Gd2AuSb4 (P-4m2)

Gd2AuSb4 was modelled from Gd2AuBi4 (P-4m2; itself made from Dy2NiSb4 by substitution) by replacing Bi by Sb.

How was it computed?
The geometry is from PBEsol (VASP, 500 eV cutoff) under symmetry constraints. Values from the machine-learned potential SevenNet-0 follow a separate relaxation.

Computing times, on virtual CPUs of a shared server
Method | k-points | One run
PBEsol (VASP) | 8×8×4 | 6.2 min on 12 CPUs
SevenNet-0 | n/a | under 1 s on 1 CPU
One run is the wall time to compute the 7-atom cell from scratch, at fixed geometry with those k-points, plus any analysis of its bands, orbitals and charges, which differs between methods.

The density of states is a broadened average over interpolated bands, and can be 20% or more from the value at the Fermi level itself. PBEsol: Without U the 4f levels lie too near the Fermi level. The spins were started parallel, and another order may lie lower.

Where are the atoms?
{"space_group": "P-4m2 (No. 115)", "abc_angstrom": [4.368, 4.368, 9.485], "angles": [90, 90, 90], "sites": [["Gd", "2g", 0.5, 0, 0.2413], ["Au", "1b", 0.5, 0.5, 0], ["Sb", "1c", 0.5, 0.5, 0.5], ["Sb", "1d", 0, 0, 0.5], ["Sb", "2g", 0, 0.5, 0.1667]]}

What is known of its stability?
At 0 K, SevenNet-0 finds a vibration that is very soft or unstable.

What does the calculation predict?
Property | PBEsol | SevenNet-0
Formation energy (eV/atom) | −0.773 | −0.742
Spin moment per atom (μB) | 1.96 | n/a
Volume per atom (Å³) | 25.85 | 27.16
Bulk modulus (GPa) | n/a | 65
Density of states at E_F (states/eV per atom) | 0.53 | n/a

It has no band gap in PBEsol, and the states at the Fermi level are mainly Sb p and Gd f.